Relaxed structures: TaPd

In TaPd, one Ta atom in 16 was replaced by V, Mn or W. All runs used one cell of 32 atoms, in which the atoms and the lattice relaxed.

V substituting for Ta in TaPd (P4/nmm), 1 in 16, relaxed in r2SCAN:
{"group": "I4mm", "cell": {"a": 9.268, "c": 12.117}, "sites": [["Pd", "2a", 0, 0, 0.0593], ["Pd", "2a", 0, 0, 0.5576], ["Pd", "4b", 0, 0.5, 0.0608], ["Pd", "8c", 0.2499, 0.2499, 0.0594], ["Pd", "8d", 0, 0.2434, 0.6928], ["Pd", "8d", 0, 0.2492, 0.1898], ["Ta", "2a", 0, 0, 0.3034], ["Ta", "4b", 0, 0.5, 0.3013], ["Ta", "8c", 0.2497, 0.2497, 0.3018], ["Ta", "8d", 0, 0.2476, 0.9453], ["Ta", "8d", 0, 0.2509, 0.4473], ["V", "2a", 0, 0, 0.8103]]}

V substituting for Ta in TaPd (P4/nmm), 1 in 16, relaxed in PBEsol:
{"group": "I4mm", "cell": {"a": 9.244, "c": 11.972}, "sites": [["Pd", "2a", 0, 0, 0.0595], ["Pd", "2a", 0, 0, 0.5585], ["Pd", "4b", 0, 0.5, 0.0612], ["Pd", "8c", 0.2498, 0.2498, 0.0598], ["Pd", "8d", 0, 0.2435, 0.6922], ["Pd", "8d", 0, 0.2491, 0.1894], ["Ta", "2a", 0, 0, 0.3034], ["Ta", "4b", 0, 0.5, 0.3013], ["Ta", "8c", 0.2498, 0.2498, 0.3019], ["Ta", "8d", 0, 0.2477, 0.9452], ["Ta", "8d", 0, 0.2508, 0.4474], ["V", "2a", 0, 0, 0.8096]]}

Mn substituting for Ta in TaPd (P4/nmm), 1 in 16, spin-polarized, relaxed in r2SCAN:
{"group": "I4mm", "cell": {"a": 9.257, "c": 12.186}, "sites": [["Mn", "2a", 0, 0, 0.8011], ["Pd", "2a", 0, 0, 0.0593], ["Pd", "2a", 0, 0, 0.5583], ["Pd", "4b", 0, 0.5, 0.0595], ["Pd", "8c", 0.249, 0.249, 0.5602], ["Pd", "8d", 0, 0.2495, 0.1904], ["Pd", "8d", 0, 0.2521, 0.6913], ["Ta", "2a", 0, 0, 0.3023], ["Ta", "4b", 0, 0.5, 0.3039], ["Ta", "8c", 0.2478, 0.2478, 0.8031], ["Ta", "8d", 0, 0.2479, 0.9463], ["Ta", "8d", 0, 0.2496, 0.4467]]}

Mn substituting for Ta in TaPd (P4/nmm), 1 in 16, spin-polarized, relaxed in PBEsol:
{"group": "I4mm", "cell": {"a": 9.233, "c": 12.009}, "sites": [["Mn", "2a", 0, 0, 0.805], ["Pd", "2a", 0, 0, 0.0595], ["Pd", "2a", 0, 0, 0.5585], ["Pd", "4b", 0, 0.5, 0.0607], ["Pd", "8c", 0.2493, 0.2493, 0.5604], ["Pd", "8d", 0, 0.2489, 0.6914], ["Pd", "8d", 0, 0.2492, 0.1897], ["Ta", "2a", 0, 0, 0.3026], ["Ta", "4b", 0, 0.5, 0.303], ["Ta", "8c", 0.2483, 0.2483, 0.8027], ["Ta", "8d", 0, 0.2478, 0.9456], ["Ta", "8d", 0, 0.25, 0.4468]]}

W substituting for Ta in TaPd (P4/nmm), 1 in 16, relaxed in r2SCAN:
{"group": "I4mm", "cell": {"a": 9.302, "c": 12.077}, "sites": [["Pd", "2a", 0, 0, 0.0611], ["Pd", "2a", 0, 0, 0.5604], ["Pd", "4b", 0, 0.5, 0.06], ["Pd", "8c", 0.2496, 0.2496, 0.0591], ["Pd", "8d", 0, 0.2471, 0.6914], ["Pd", "8d", 0, 0.2497, 0.1896], ["Ta", "2a", 0, 0, 0.3029], ["Ta", "4b", 0, 0.5, 0.3017], ["Ta", "8c", 0.2485, 0.2485, 0.3013], ["Ta", "8d", 0, 0.2481, 0.9458], ["Ta", "8d", 0, 0.2502, 0.4478], ["W", "2a", 0, 0, 0.8126]]}

W substituting for Ta in TaPd (P4/nmm), 1 in 16, relaxed in PBEsol:
{"group": "I4mm", "cell": {"a": 9.276, "c": 11.942}, "sites": [["Pd", "2a", 0, 0, 0.0609], ["Pd", "2a", 0, 0, 0.5614], ["Pd", "4b", 0, 0.5, 0.0605], ["Pd", "8c", 0.2496, 0.2496, 0.0595], ["Pd", "8d", 0, 0.2474, 0.6909], ["Pd", "8d", 0, 0.2495, 0.1892], ["Ta", "2a", 0, 0, 0.3029], ["Ta", "4b", 0, 0.5, 0.3018], ["Ta", "8c", 0.2486, 0.2486, 0.3016], ["Ta", "8d", 0, 0.2483, 0.9458], ["Ta", "8d", 0, 0.25, 0.4479], ["W", "2a", 0, 0, 0.811]]}

W substituting for Ta in TaPd (P4/nmm), 1 in 16, relaxed in HSE06:
{"group": "I4mm", "cell": {"a": 9.281, "c": 12.098}, "sites": [["Pd", "2a", 0, 0, 0.061], ["Pd", "2a", 0, 0, 0.5598], ["Pd", "4b", 0, 0.5, 0.0604], ["Pd", "8c", 0.2496, 0.2496, 0.0591], ["Pd", "8d", 0, 0.2465, 0.6914], ["Pd", "8d", 0, 0.2498, 0.1894], ["Ta", "2a", 0, 0, 0.3023], ["Ta", "4b", 0, 0.5, 0.3015], ["Ta", "8c", 0.2484, 0.2484, 0.3006], ["Ta", "8d", 0, 0.2485, 0.9463], ["Ta", "8d", 0, 0.2504, 0.4482], ["W", "2a", 0, 0, 0.8131]]}
